Computed properties of In4AsN2Sb (Pmm2)

In4AsN2Sb was built from In4As3Sb (Pmm2; itself made from InAs by substitution) by replacing 66.7% of the As by N in an ordered pattern.

Method
PBE: plane-wave DFT (GPAW), gave the structure
PET-MAD-S 1.6: machine-learned potential, relaxed for itself

Computing times, on virtual CPUs of a shared server
Method | k-points | One run
PBE (GPAW) | 9×5×6 | 3 min on 6 CPUs
PET-MAD-S 1.6 | n/a | under 1 s on 1 CPU
One run is the wall time to compute the 8-atom cell from scratch, at fixed geometry with those k-points, plus any analysis of its bands, orbitals and charges, which differs between methods.

The density of states is a broadened average over interpolated bands, and can be 20% or more from the value at the Fermi level itself.

Properties
Property | PBE | PET-MAD-S 1.6
Formation energy (eV/atom) | 0.221 | 0.047
Volume per atom (Å³) | 23.21 | 22.48
Bulk modulus (GPa) | n/a | 79
Density of states within 0.4 eV of E_F (states/eV per atom) | 0.27 | n/a

It has no band gap in PBE.

Stability
At 0 K, PET-MAD-S 1.6 finds no imaginary vibration in a supercell of 32 atoms. In PBE it is unstable against its elements.

Structure
The crystal is orthorhombic (Pmm2). Its primitive cell in extended XYZ format, in Å:
8
Lattice="3.9242 0 0 0 8.0597 0 0 0 5.871" pbc="T T T"
N 0 6.117 5.86
N 0 1.942 5.86
As 1.962 0 2.925
In 1.962 6.165 1.12
In 0 4.03 4.928
In 1.962 1.895 1.12
In 0 0 4.644
Sb 1.962 4.03 2.898